Relaxed structures: WMoIrO9

In WMoIrO9, every Ir atom was replaced by Nb or Ru. Each began in the structure of WMoIrO9, and the atoms and the lattice relaxed within its symmetry.

WMoIrO9 (P4mm), unstable to distortion according to a learned potential, relaxed in PBEsol (VASP):
{"group": "P4mm", "cell": {"a": 3.784, "c": 11.343}, "sites": [["Ir", "1b", 0.5, 0.5, 0.499], ["Mo", "1b", 0.5, 0.5, 0.1668], ["O", "1b", 0.5, 0.5, 0.0006], ["O", "1b", 0.5, 0.5, 0.3325], ["O", "1b", 0.5, 0.5, 0.6669], ["O", "2c", 0, 0.5, 0.167], ["O", "2c", 0, 0.5, 0.5], ["O", "2c", 0, 0.5, 0.8337], ["W", "1b", 0.5, 0.5, 0.8328]]}

WMoNbO9 (P4mm), held on the lattice of WMoIrO9, relaxed in PBEsol (VASP):
{"group": "P4mm", "cell": {"a": 3.784, "c": 11.343}, "sites": [["Mo", "1b", 0.5, 0.5, 0.1741], ["Nb", "1b", 0.5, 0.5, 0.51], ["O", "1b", 0.5, 0.5, 0.0016], ["O", "1b", 0.5, 0.5, 0.3275], ["O", "1b", 0.5, 0.5, 0.6741], ["O", "2c", 0, 0.5, 0.1621], ["O", "2c", 0, 0.5, 0.4865], ["O", "2c", 0, 0.5, 0.8372], ["W", "1b", 0.5, 0.5, 0.8411]]}
